Relaxed structures: AgCrO2

In AgCrO2, every Ag atom was replaced by Na, Cu or Au. Each began in the structure of AgCrO2, and the atoms and the lattice relaxed within its symmetry.

NaCrO2 (R-3m), spin-polarized, unstable to distortion according to a learned potential, relaxed in PBE (Quantum ESPRESSO):
{"group": "R-3m", "cell": {"a": 3.048, "c": 18.799}, "sites": [["Cr", "3b", 0, 0, 0.5], ["Na", "3a", 0, 0, 0], ["O", "6c", 0, 0, 0.1138]]}

AuCrO2 (R-3m), spin-polarized, relaxed in PBE (Quantum ESPRESSO):
{"group": "R-3m", "cell": {"a": 3.033, "c": 18.533}, "sites": [["Au", "3a", 0, 0, 0], ["Cr", "3b", 0, 0, 0.5], ["O", "6c", 0, 0, 0.1138]]}

AuCrO2 (R-3m), held on the lattice of AgCrO2, spin-polarized, relaxed in PBE (Quantum ESPRESSO):
{"group": "R-3m", "cell": {"a": 3.016, "c": 18.738}, "sites": [["Au", "3a", 0, 0, 0], ["Cr", "3b", 0, 0, 0.5], ["O", "6c", 0, 0, 0.1137]]}
